Relaxed structures: Na3SbSe4

In Na3SbSe4, every Sb atom was replaced by As, Ta or Bi. Each began in the structure of Na3SbSe4, and the atoms and the lattice relaxed within its symmetry.

Na3BiSe4 (I-42m), relaxed in PBEsol:
{"group": "I-42m", "cell": {"a": 6.795, "c": 11.537}, "sites": [["Bi", "2b", 0, 0, 0.5], ["Na", "2a", 0, 0, 0], ["Na", "4d", 0, 0.5, 0.25], ["Se", "8i", 0.2241, 0.2241, 0.375]]}

Na3AsSe4 (I-42m), held on the lattice of Na3SbSe4, relaxed in r2SCAN (doubtful: two programs disagree under PBEsol):
{"group": "I-42m", "cell": {"a": 6.643, "c": 11.901}, "sites": [["As", "2b", 0, 0, 0.5], ["Na", "2a", 0, 0, 0], ["Na", "4d", 0, 0.5, 0.25], ["Se", "8i", 0.2031, 0.2031, 0.3871]]}

Na3AsSe4 (I-42m), held on the lattice of Na3SbSe4, relaxed in PBEsol (doubtful: two programs disagree under PBEsol):
{"group": "I-42m", "cell": {"a": 6.649, "c": 11.785}, "sites": [["As", "2b", 0, 0, 0.5], ["Na", "2a", 0, 0, 0], ["Na", "4d", 0, 0.5, 0.25], ["Se", "8i", 0.2036, 0.2036, 0.3864]]}
